Relaxed structures: PdCu

In PdCu, every Cu atom was replaced by Li or Al. Each began in the structure of PdCu, and the atoms and the lattice relaxed within its symmetry.

PdLi (Pm-3m), relaxed in r2SCAN (our DFT code):
{"group": "Pm-3m", "cell": {"a": 2.959}, "sites": [["Li", "1b", 0.5, 0.5, 0.5], ["Pd", "1a", 0, 0, 0]]}

PdLi (Pm-3m), relaxed in LDA (VASP):
{"group": "Pm-3m", "cell": {"a": 2.903}, "sites": [["Li", "1b", 0.5, 0.5, 0.5], ["Pd", "1a", 0, 0, 0]]}

PdLi (Pm-3m), relaxed in vdW-DF3-opt2 (Quantum ESPRESSO):
{"group": "Pm-3m", "cell": {"a": 2.961}, "sites": [["Li", "1b", 0.5, 0.5, 0.5], ["Pd", "1a", 0, 0, 0]]}

PdLi (Pm-3m), relaxed in r2SCAN+rVV10 (our DFT code):
{"group": "Pm-3m", "cell": {"a": 2.944}, "sites": [["Li", "1b", 0.5, 0.5, 0.5], ["Pd", "1a", 0, 0, 0]]}

PdLi (Pm-3m), relaxed in HSE06 (our DFT code):
{"group": "Pm-3m", "cell": {"a": 2.974}, "sites": [["Li", "1b", 0.5, 0.5, 0.5], ["Pd", "1a", 0, 0, 0]]}

PdAl (Pm-3m), held on the lattice of PdCu, relaxed in vdW-DF3-opt2 (Quantum ESPRESSO):
{"group": "Pm-3m", "cell": {"a": 2.983}, "sites": [["Al", "1b", 0.5, 0.5, 0.5], ["Pd", "1a", 0, 0, 0]]}

PdAl (Pm-3m), held on the lattice of PdCu, relaxed in r2SCAN+rVV10 (our DFT code):
{"group": "Pm-3m", "cell": {"a": 2.966}, "sites": [["Al", "1b", 0.5, 0.5, 0.5], ["Pd", "1a", 0, 0, 0]]}

PdAl (Pm-3m), held on the lattice of PdCu, relaxed in HSE06 (our DFT code):
{"group": "Pm-3m", "cell": {"a": 3.001}, "sites": [["Al", "1b", 0.5, 0.5, 0.5], ["Pd", "1a", 0, 0, 0]]}

PdAl (Pm-3m), held on the lattice of PdCu, relaxed in WC (SIESTA):
{"group": "Pm-3m", "cell": {"a": 2.967}, "sites": [["Al", "1b", 0.5, 0.5, 0.5], ["Pd", "1a", 0, 0, 0]]}
